Relaxed structures: AlAu2

In AlAu2, every Au atom was replaced by Ni, Pd or Ag. Each began in the structure of AlAu2, and the atoms and the lattice relaxed within its symmetry.

AlAu2 (I4/mmm), relaxed in optB88-vdW (VASP):
{"group": "I4/mmm", "cell": {"a": 3.375, "c": 8.898}, "sites": [["Al", "2a", 0, 0, 0], ["Au", "4e", 0, 0, 0.3444]]}

AlAu2 (I4/mmm), relaxed in MS-PBEl (VASP):
{"group": "I4/mmm", "cell": {"a": 3.34, "c": 8.688}, "sites": [["Al", "2a", 0, 0, 0], ["Au", "4e", 0, 0, 0.3427]]}

AlAu2 (I4/mmm), relaxed in HISS (our DFT code):
{"group": "I4/mmm", "cell": {"a": 3.318, "c": 8.881}, "sites": [["Al", "2a", 0, 0, 0], ["Au", "4e", 0, 0, 0.3444]]}

AlNi2 (I4/mmm), relaxed in MS-PBEl (VASP):
{"group": "I4/mmm", "cell": {"a": 2.831, "c": 8.478}, "sites": [["Al", "2a", 0, 0, 0], ["Ni", "4e", 0, 0, 0.3355]]}

AlNi2 (I4/mmm), relaxed in r2SCAN+SOC (our DFT code):
{"group": "I4/mmm", "cell": {"a": 2.798, "c": 8.632}, "sites": [["Al", "2a", 0, 0, 0], ["Ni", "4e", 0, 0, 0.3362]]}

AlNi2 (I4/mmm), relaxed in HSE06 (our DFT code):
{"group": "I4/mmm", "cell": {"a": 2.824, "c": 8.479}, "sites": [["Al", "2a", 0, 0, 0], ["Ni", "4e", 0, 0, 0.3385]]}

AlNi2 (I4/mmm), relaxed in HISS (our DFT code):
{"group": "I4/mmm", "cell": {"a": 2.816, "c": 8.416}, "sites": [["Al", "2a", 0, 0, 0], ["Ni", "4e", 0, 0, 0.3392]]}

AlPd2 (I4/mmm), relaxed in MS-PBEl (VASP):
{"group": "I4/mmm", "cell": {"a": 2.941, "c": 9.93}, "sites": [["Al", "2a", 0, 0, 0], ["Pd", "4e", 0, 0, 0.3494]]}

AlPd2 (I4/mmm), relaxed in r2SCAN+SOC (our DFT code):
{"group": "I4/mmm", "cell": {"a": 2.941, "c": 9.952}, "sites": [["Al", "2a", 0, 0, 0], ["Pd", "4e", 0, 0, 0.3496]]}

AlPd2 (I4/mmm), relaxed in HSE06 (our DFT code):
{"group": "I4/mmm", "cell": {"a": 2.946, "c": 9.931}, "sites": [["Al", "2a", 0, 0, 0], ["Pd", "4e", 0, 0, 0.3508]]}

AlPd2 (I4/mmm), relaxed in HISS (our DFT code):
{"group": "I4/mmm", "cell": {"a": 2.945, "c": 9.891}, "sites": [["Al", "2a", 0, 0, 0], ["Pd", "4e", 0, 0, 0.351]]}

AlAg2 (I4/mmm), unstable to distortion according to a learned potential, relaxed in r2SCAN (our DFT code) (doubtful):
{"group": "I4/mmm", "cell": {"a": 3.231, "c": 9.392}, "sites": [["Ag", "4e", 0, 0, 0.342], ["Al", "2a", 0, 0, 0]]}

AlAg2 (I4/mmm), unstable to distortion according to a learned potential, relaxed in optB88-vdW (VASP):
{"group": "I4/mmm", "cell": {"a": 3.332, "c": 9.088}, "sites": [["Ag", "4e", 0, 0, 0.341], ["Al", "2a", 0, 0, 0]]}

AlAg2 (I4/mmm), unstable to distortion according to a learned potential, relaxed in MS-PBEl (VASP):
{"group": "I4/mmm", "cell": {"a": 3.268, "c": 9.124}, "sites": [["Ag", "4e", 0, 0, 0.3422], ["Al", "2a", 0, 0, 0]]}

AlAg2 (I4/mmm), unstable to distortion according to a learned potential, relaxed in r2SCAN+SOC (our DFT code) (doubtful: it relaxed to a cell whose proportions differ from the given one's by over 8%):
{"group": "I4/mmm", "cell": {"a": 3.15, "c": 9.91}, "sites": [["Ag", "4e", 0, 0, 0.3424], ["Al", "2a", 0, 0, 0]]}

AlAg2 (I4/mmm), unstable to distortion according to a learned potential, relaxed in HSE06 (our DFT code):
{"group": "I4/mmm", "cell": {"a": 3.292, "c": 9.188}, "sites": [["Ag", "4e", 0, 0, 0.3417], ["Al", "2a", 0, 0, 0]]}

AlAg2 (I4/mmm), unstable to distortion according to a learned potential, relaxed in HISS (our DFT code):
{"group": "I4/mmm", "cell": {"a": 3.284, "c": 9.2}, "sites": [["Ag", "4e", 0, 0, 0.3415], ["Al", "2a", 0, 0, 0]]}

AlPd2 (I4/mmm), held on the lattice of AlAu2, relaxed in r2SCAN (our DFT code):
{"group": "I4/mmm", "cell": {"a": 3.344, "c": 8.792}, "sites": [["Al", "2a", 0, 0, 0], ["Pd", "4e", 0, 0, 0.3442]]}

AlPd2 (I4/mmm), held on the lattice of AlAu2, relaxed in PBEsol (our DFT code):
{"group": "I4/mmm", "cell": {"a": 3.331, "c": 8.731}, "sites": [["Al", "2a", 0, 0, 0], ["Pd", "4e", 0, 0, 0.3434]]}

AlPd2 (I4/mmm), held on the lattice of AlAu2, relaxed in MS-PBEl (VASP):
{"group": "I4/mmm", "cell": {"a": 3.34, "c": 8.688}, "sites": [["Al", "2a", 0, 0, 0], ["Pd", "4e", 0, 0, 0.3431]]}

AlPd2 (I4/mmm), held on the lattice of AlAu2, relaxed in r2SCAN+SOC (our DFT code):
{"group": "I4/mmm", "cell": {"a": 3.343, "c": 8.736}, "sites": [["Al", "2a", 0, 0, 0], ["Pd", "4e", 0, 0, 0.3436]]}

AlPd2 (I4/mmm), held on the lattice of AlAu2, relaxed in HSE06 (our DFT code):
{"group": "I4/mmm", "cell": {"a": 3.329, "c": 8.885}, "sites": [["Al", "2a", 0, 0, 0], ["Pd", "4e", 0, 0, 0.3459]]}

AlPd2 (I4/mmm), held on the lattice of AlAu2, relaxed in HISS (our DFT code):
{"group": "I4/mmm", "cell": {"a": 3.317, "c": 8.882}, "sites": [["Al", "2a", 0, 0, 0], ["Pd", "4e", 0, 0, 0.3461]]}
